Mg3CTe (P3m1)

The starting structure is that of Mg3Sb2 (P-3m1), with Sb replaced by equal parts of C and Te in one ordered arrangement.

Structure relaxed by r2SCAN in our DFT code. Also run on that structure: the hybrid HSE03 (VASP). Relaxed separately: PBEsol (our DFT code) and the machine-learned potential PET-MAD-S 1.6.

Computing times, on virtual CPUs of a shared Intel Xeon (Granite Rapids) server
Method | k-points | One run
r2SCAN (our DFT code) | 8×8×4 | 47 s on 1 CPU
r2SCAN (VASP) | 8×8×4 | not given
PBEsol (our DFT code) | 8×8×4 | 29 s on 1 CPU
mBJ (VASP) | 8×8×4 | not given
HSE03 (VASP) | 4×4×2 | not given
PET-MAD-S 1.6 | n/a | under 1 s on 1 CPU
One run is the wall time to compute the 5-atom cell from scratch, at fixed geometry with those k-points, plus any analysis of its bands, orbitals and charges, which differs between methods.

A machine-learned potential finds that this structure, once disturbed, distorts and gains at least 116 meV per atom. Spin-orbit coupling is left out of the properties listed below, though the crystal holds Te. The formation energy's elemental references include diamond-cubic C.

The crystal is trigonal (P3m1). Its primitive cell in extended XYZ format, in Å:
5
Lattice="3.9707 0 0 -1.9854 3.4388 0 0 0 7.0213" pbc="T T T"
C 0 2.293 5.233
Mg 0 0 6.441
Mg 0 2.293 3.028
Mg 1.985 1.146 4.865
Te 1.985 1.146 1.498

Property | Method and value
Band gap (eV) | r2SCAN gives 1.00, HSE03 gives 1.09, PBEsol gives 0.57
Formation energy (eV/atom) | r2SCAN gives −0.120, PBEsol gives −0.008, PET-MAD-S 1.6 gives −0.130
Volume per atom (Å³) | r2SCAN gives 19.17, PBEsol gives 18.93, PET-MAD-S 1.6 gives 19.27
Bulk modulus (GPa) | PBEsol gives 60
Harmonic-mean electron mass (m_e) | r2SCAN gives 0.107, PBEsol gives 0.077
Harmonic-mean hole mass (m_e) | r2SCAN gives 0.31, PBEsol gives 0.23

In r2SCAN the gap is direct; the valence edge is mainly C p and Te p; the conduction edge is mainly Mg s and C s.

At 0 K, PBEsol finds no imaginary vibration at the zone centre, though PET-MAD-S 1.6 finds almost no stiffness against one strain.